Relaxed structures: ScIn2GaO6

In ScIn2GaO6, every Sc atom was replaced by Al, Y or Lu. Each began in the structure of ScIn2GaO6, and the atoms and the lattice relaxed within its symmetry.

ScIn2GaO6 (P-6m2), relaxed in r2SCAN (our DFT code):
{"group": "P-6m2", "cell": {"a": 3.389, "c": 12.23}, "sites": [["Ga", "1d", "1/3", "2/3", 0.5], ["In", "2g", 0, 0, 0.259], ["O", "1a", 0, 0, 0], ["O", "1b", 0, 0, 0.5], ["O", "2h", "1/3", "2/3", 0.3416], ["O", "2i", "2/3", "1/3", 0.1733], ["Sc", "1e", "2/3", "1/3", 0]]}

ScIn2GaO6 (P-6m2), relaxed in vdW-DF3-opt1 (Quantum ESPRESSO):
{"group": "P-6m2", "cell": {"a": 3.391, "c": 12.259}, "sites": [["Ga", "1d", "1/3", "2/3", 0.5], ["In", "2g", 0, 0, 0.2584], ["O", "1a", 0, 0, 0], ["O", "1b", 0, 0, 0.5], ["O", "2h", "1/3", "2/3", 0.3413], ["O", "2i", "2/3", "1/3", 0.1722], ["Sc", "1e", "2/3", "1/3", 0]]}

AlIn2GaO6 (P-6m2), relaxed in r2SCAN (our DFT code):
{"group": "P-6m2", "cell": {"a": 3.287, "c": 11.958}, "sites": [["Al", "1e", "2/3", "1/3", 0], ["Ga", "1d", "1/3", "2/3", 0.5], ["In", "2g", 0, 0, 0.2459], ["O", "1a", 0, 0, 0], ["O", "1b", 0, 0, 0.5], ["O", "2h", "1/3", "2/3", 0.3354], ["O", "2i", "2/3", "1/3", 0.1563]]}

AlIn2GaO6 (P-6m2), relaxed in vdW-DF3-opt1 (Quantum ESPRESSO):
{"group": "P-6m2", "cell": {"a": 3.296, "c": 12.012}, "sites": [["Al", "1e", "2/3", "1/3", 0], ["Ga", "1d", "1/3", "2/3", 0.5], ["In", "2g", 0, 0, 0.2463], ["O", "1a", 0, 0, 0], ["O", "1b", 0, 0, 0.5], ["O", "2h", "1/3", "2/3", 0.3358], ["O", "2i", "2/3", "1/3", 0.1566]]}

YIn2GaO6 (P-6m2), relaxed in r2SCAN (our DFT code):
{"group": "P-6m2", "cell": {"a": 3.514, "c": 12.258}, "sites": [["Ga", "1d", "1/3", "2/3", 0.5], ["In", "2g", 0, 0, 0.2695], ["O", "1a", 0, 0, 0], ["O", "1b", 0, 0, 0.5], ["O", "2h", "1/3", "2/3", 0.3454], ["O", "2i", "2/3", "1/3", 0.1869], ["Y", "1e", "2/3", "1/3", 0]]}

YIn2GaO6 (P-6m2), relaxed in PBEsol (our DFT code):
{"group": "P-6m2", "cell": {"a": 3.51, "c": 12.25}, "sites": [["Ga", "1d", "1/3", "2/3", 0.5], ["In", "2g", 0, 0, 0.2687], ["O", "1a", 0, 0, 0], ["O", "1b", 0, 0, 0.5], ["O", "2h", "1/3", "2/3", 0.3446], ["O", "2i", "2/3", "1/3", 0.186], ["Y", "1e", "2/3", "1/3", 0]]}

LuIn2GaO6 (P-6m2), relaxed in r2SCAN (our DFT code):
{"group": "P-6m2", "cell": {"a": 3.469, "c": 12.255}, "sites": [["Ga", "1d", "1/3", "2/3", 0.5], ["In", "2g", 0, 0, 0.2658], ["Lu", "1e", "2/3", "1/3", 0], ["O", "1a", 0, 0, 0], ["O", "1b", 0, 0, 0.5], ["O", "2h", "1/3", "2/3", 0.3441], ["O", "2i", "2/3", "1/3", 0.1822]]}

LuIn2GaO6 (P-6m2), relaxed in PBEsol (our DFT code):
{"group": "P-6m2", "cell": {"a": 3.468, "c": 12.253}, "sites": [["Ga", "1d", "1/3", "2/3", 0.5], ["In", "2g", 0, 0, 0.2653], ["Lu", "1e", "2/3", "1/3", 0], ["O", "1a", 0, 0, 0], ["O", "1b", 0, 0, 0.5], ["O", "2h", "1/3", "2/3", 0.3435], ["O", "2i", "2/3", "1/3", 0.1816]]}

AlIn2GaO6 (P-6m2), held on the lattice of ScIn2GaO6, relaxed in r2SCAN (our DFT code):
{"group": "P-6m2", "cell": {"a": 3.389, "c": 12.23}, "sites": [["Al", "1e", "2/3", "1/3", 0], ["Ga", "1d", "1/3", "2/3", 0.5], ["In", "2g", 0, 0, 0.2456], ["O", "1a", 0, 0, 0], ["O", "1b", 0, 0, 0.5], ["O", "2h", "1/3", "2/3", 0.3344], ["O", "2i", "2/3", "1/3", 0.1567]]}

AlIn2GaO6 (P-6m2), held on the lattice of ScIn2GaO6, relaxed in PBEsol (our DFT code):
{"group": "P-6m2", "cell": {"a": 3.386, "c": 12.234}, "sites": [["Al", "1e", "2/3", "1/3", 0], ["Ga", "1d", "1/3", "2/3", 0.5], ["In", "2g", 0, 0, 0.2457], ["O", "1a", 0, 0, 0], ["O", "1b", 0, 0, 0.5], ["O", "2h", "1/3", "2/3", 0.3344], ["O", "2i", "2/3", "1/3", 0.1569]]}
